Relaxed structures: Lu

In pure Lu, every Lu atom was replaced by Sc or Y. Each began in the structure of Lu, and the atoms and the lattice relaxed within its symmetry.

Lu (P63/mmc), relaxed in PBEsol (VASP):
{"group": "P6_3/mmc", "cell": {"a": 3.449, "c": 5.358}, "sites": [["Lu", "2c", "1/3", "2/3", 0.25]]}

Lu (P63/mmc), relaxed in PBE (GPAW):
{"group": "P6_3/mmc", "cell": {"a": 3.499, "c": 5.451}, "sites": [["Lu", "2c", "1/3", "2/3", 0.25]]}

Lu (P63/mmc), relaxed in SCAN (VASP):
{"group": "P6_3/mmc", "cell": {"a": 3.477, "c": 5.338}, "sites": [["Lu", "2c", "1/3", "2/3", 0.25]]}

Sc (P63/mmc), relaxed in PBEsol (VASP):
{"group": "P6_3/mmc", "cell": {"a": 3.278, "c": 5.084}, "sites": [["Sc", "2c", "1/3", "2/3", 0.25]]}

Sc (P63/mmc), relaxed in SCAN (VASP):
{"group": "P6_3/mmc", "cell": {"a": 3.335, "c": 5.182}, "sites": [["Sc", "2c", "1/3", "2/3", 0.25]]}

Y (P63/mmc), relaxed in SCAN (VASP):
{"group": "P6_3/mmc", "cell": {"a": 3.673, "c": 5.691}, "sites": [["Y", "2c", "1/3", "2/3", 0.25]]}
